Relaxed structures: MnCoB2

Hydrostatic pressure was applied to MnCoB2. The atoms and the lattice relaxed at each pressure.

MnCoB2 (Pmc21), spin-polarized, relaxed in LDA (our DFT code):
{"group": "Pmc2_1", "cell": {"a": 2.969, "b": 3.914, "c": 5.216}, "sites": [["B", "2a", 0, 0.3794, 0.645], ["B", "2b", 0.5, 0.1376, 0.7144], ["Co", "2b", 0.5, 0.3685, 0.3593], ["Mn", "2a", 0, 0.1219, 0.0002]]}

MnCoB2 (Pmc21), spin-polarized, relaxed in HSE06 (our DFT code) (doubtful):
{"group": "Pmc2_1", "cell": {"a": 2.939, "b": 4.229, "c": 5.677}, "sites": [["B", "2a", 0, 0.3643, 0.6483], ["B", "2b", 0.5, 0.162, 0.7122], ["Co", "2b", 0.5, 0.3543, 0.354], ["Mn", "2a", 0, 0.1243, 0.0045]]}

MnCoB2 (Pmc21), at 2 GPa, spin-polarized, relaxed in PBEsol (VASP):
{"group": "Pmc2_1", "cell": {"a": 2.992, "b": 3.946, "c": 5.262}, "sites": [["B", "2a", 0, 0.3781, 0.6459], ["B", "2b", 0.5, 0.137, 0.7138], ["Co", "2b", 0.5, 0.368, 0.3583], ["Mn", "2a", 0, 0.1231, 0.0009]]}

MnCoB2 (Pmc21), at 2 GPa, spin-polarized, relaxed in LDA (our DFT code) (doubtful):
{"group": "Pmc2_1", "cell": {"a": 2.956, "b": 3.906, "c": 5.204}, "sites": [["B", "2a", 0, 0.3805, 0.6443], ["B", "2b", 0.5, 0.1378, 0.715], ["Co", "2b", 0.5, 0.3688, 0.3596], ["Mn", "2a", 0, 0.1212, 0]]}

MnCoB2 (Pmc21), at 2 GPa, spin-polarized, relaxed in r2SCAN (our DFT code):
{"group": "Pmc2_1", "cell": {"a": 2.972, "b": 3.965, "c": 5.405}, "sites": [["B", "2a", 0, 0.3783, 0.6466], ["B", "2b", 0.5, 0.1419, 0.713], ["Co", "2b", 0.5, 0.3657, 0.3587], ["Mn", "2a", 0, 0.1251, 0.0007]]}

MnCoB2 (Pmc21), at 4 GPa, spin-polarized, relaxed in PBEsol (VASP):
{"group": "Pmc2_1", "cell": {"a": 2.986, "b": 3.939, "c": 5.248}, "sites": [["B", "2a", 0, 0.3783, 0.6458], ["B", "2b", 0.5, 0.1368, 0.7139], ["Co", "2b", 0.5, 0.3681, 0.3582], ["Mn", "2a", 0, 0.123, 0.001]]}

MnCoB2 (Pmc21), at 4 GPa, spin-polarized, relaxed in LDA (our DFT code) (doubtful):
{"group": "Pmc2_1", "cell": {"a": 2.934, "b": 3.903, "c": 5.199}, "sites": [["B", "2a", 0, 0.3816, 0.6436], ["B", "2b", 0.5, 0.1387, 0.7156], ["Co", "2b", 0.5, 0.3691, 0.3596], ["Mn", "2a", 0, 0.1206, 0.0001]]}

MnCoB2 (Pmc21), at 4 GPa, spin-polarized, relaxed in r2SCAN (our DFT code):
{"group": "Pmc2_1", "cell": {"a": 2.967, "b": 3.957, "c": 5.385}, "sites": [["B", "2a", 0, 0.3783, 0.6465], ["B", "2b", 0.5, 0.1413, 0.7131], ["Co", "2b", 0.5, 0.3658, 0.3586], ["Mn", "2a", 0, 0.1251, 0.0007]]}

MnCoB2 (Pmc21), at 6 GPa, spin-polarized, relaxed in PBEsol (VASP):
{"group": "Pmc2_1", "cell": {"a": 2.981, "b": 3.931, "c": 5.235}, "sites": [["B", "2a", 0, 0.3785, 0.6457], ["B", "2b", 0.5, 0.1365, 0.714], ["Co", "2b", 0.5, 0.3682, 0.3582], ["Mn", "2a", 0, 0.1229, 0.001]]}

MnCoB2 (Pmc21), at 6 GPa, spin-polarized, relaxed in LDA (our DFT code) (doubtful):
{"group": "Pmc2_1", "cell": {"a": 2.926, "b": 3.897, "c": 5.19}, "sites": [["B", "2a", 0, 0.3819, 0.6435], ["B", "2b", 0.5, 0.1389, 0.7157], ["Co", "2b", 0.5, 0.3692, 0.3595], ["Mn", "2a", 0, 0.1206, 0.0003]]}

MnCoB2 (Pmc21), at 8 GPa, spin-polarized, relaxed in PBEsol (VASP):
{"group": "Pmc2_1", "cell": {"a": 2.975, "b": 3.924, "c": 5.222}, "sites": [["B", "2a", 0, 0.3787, 0.6456], ["B", "2b", 0.5, 0.1363, 0.7141], ["Co", "2b", 0.5, 0.3683, 0.3581], ["Mn", "2a", 0, 0.1229, 0.0011]]}

MnCoB2 (Pmc21), at 8 GPa, spin-polarized, relaxed in LDA (our DFT code) (doubtful):
{"group": "Pmc2_1", "cell": {"a": 2.916, "b": 3.891, "c": 5.183}, "sites": [["B", "2a", 0, 0.3821, 0.6432], ["B", "2b", 0.5, 0.1391, 0.716], ["Co", "2b", 0.5, 0.3691, 0.3593], ["Mn", "2a", 0, 0.1208, 0.0004]]}

MnCoB2 (Pmc21), at 8 GPa, spin-polarized, relaxed in r2SCAN (our DFT code):
{"group": "Pmc2_1", "cell": {"a": 2.957, "b": 3.941, "c": 5.348}, "sites": [["B", "2a", 0, 0.3784, 0.6463], ["B", "2b", 0.5, 0.1403, 0.7133], ["Co", "2b", 0.5, 0.366, 0.3585], ["Mn", "2a", 0, 0.1252, 0.0008]]}
